Relaxed structures: NiSe2

Biaxial strain was applied to NiSe2 in the (001) plane. Positive strain is tensile. The atoms and the rest of the lattice relaxed, so that the only stress is the imposed one.

NiSe2 (C2/m), +1.2% biaxial strain in the (001) plane, relaxed in r2SCAN:
{"group": "C2/m", "cell": {"a": 18.515, "b": 3.624, "c": 4.862, "beta": 90.01}, "sites": [["Ni", "2a", 0, 0, 0], ["Ni", "4i", 0.1612, 0.5, 0.5245], ["Se", "4i", 0.0411, 0.5, 0.2959], ["Se", "4i", 0.1216, 0, 0.8099], ["Se", "4i", 0.2132, 0, 0.2673]]}

NiSe2 (C2/m), +1.2% biaxial strain in the (001) plane, relaxed in PBEsol:
{"group": "C2/m", "cell": {"a": 18.287, "b": 3.614, "c": 4.743, "beta": 90.06}, "sites": [["Ni", "2a", 0, 0, 0], ["Ni", "4i", 0.1608, 0.5, 0.4839], ["Se", "4i", 0.0428, 0.5, 0.7106], ["Se", "4i", 0.121, 0, 0.1983], ["Se", "4i", 0.2151, 0, 0.7416]]}

NiSe2 (C2/m), +2.4% biaxial strain in the (001) plane, relaxed in r2SCAN:
{"group": "C2/m", "cell": {"a": 18.734, "b": 3.667, "c": 4.807, "beta": 90.07}, "sites": [["Ni", "2a", 0, 0, 0], ["Ni", "4i", 0.1614, 0.5, 0.525], ["Se", "4i", 0.0408, 0.5, 0.2957], ["Se", "4i", 0.1217, 0, 0.8098], ["Se", "4i", 0.2125, 0, 0.267]]}

NiSe2 (C2/m), +2.4% biaxial strain in the (001) plane, relaxed in PBEsol:
{"group": "C2/m", "cell": {"a": 18.504, "b": 3.657, "c": 4.685, "beta": 90.02}, "sites": [["Ni", "2a", 0, 0, 0], ["Ni", "4i", 0.161, 0.5, 0.4839], ["Se", "4i", 0.0427, 0.5, 0.7113], ["Se", "4i", 0.1209, 0, 0.1993], ["Se", "4i", 0.2147, 0, 0.7413]]}

NiSe2 (C2/m), +3.6% biaxial strain in the (001) plane, relaxed in r2SCAN:
{"group": "C2/m", "cell": {"a": 18.954, "b": 3.71, "c": 4.755, "beta": 90.17}, "sites": [["Ni", "2a", 0, 0, 0], ["Ni", "4i", 0.1615, 0.5, 0.5254], ["Se", "4i", 0.0404, 0.5, 0.2955], ["Se", "4i", 0.1219, 0, 0.8097], ["Se", "4i", 0.2117, 0, 0.2667]]}

NiSe2 (C2/m), +3.6% biaxial strain in the (001) plane, relaxed in PBEsol:
{"group": "C2/m", "cell": {"a": 18.721, "b": 3.7, "c": 4.63, "beta": 90.04}, "sites": [["Ni", "2a", 0, 0, 0], ["Ni", "4i", 0.1612, 0.5, 0.5162], ["Se", "4i", 0.0427, 0.5, 0.288], ["Se", "4i", 0.1209, 0, 0.7998], ["Se", "4i", 0.2142, 0, 0.2591]]}

NiSe2 (C2/m), +3.6% biaxial strain in the (001) plane, other dimensions held, relaxed in r2SCAN:
{"group": "C2/m", "cell": {"a": 18.954, "b": 3.71, "c": 4.922, "beta": 90.04}, "sites": [["Ni", "2a", 0, 0, 0], ["Ni", "4i", 0.1613, 0.5, 0.4682], ["Se", "4i", 0.0397, 0.5, 0.7028], ["Se", "4i", 0.122, 0, 0.1867], ["Se", "4i", 0.2111, 0, 0.7227]]}

NiSe2 (C2/m), +3.6% biaxial strain in the (001) plane, other dimensions held, relaxed in PBEsol:
{"group": "C2/m", "cell": {"a": 18.721, "b": 3.7, "c": 4.803, "beta": 90.09}, "sites": [["Ni", "2a", 0, 0, 0], ["Ni", "4i", 0.1604, 0.5, 0.4771], ["Se", "4i", 0.0417, 0.5, 0.7102], ["Se", "4i", 0.1212, 0, 0.1947], ["Se", "4i", 0.2126, 0, 0.7294]]}
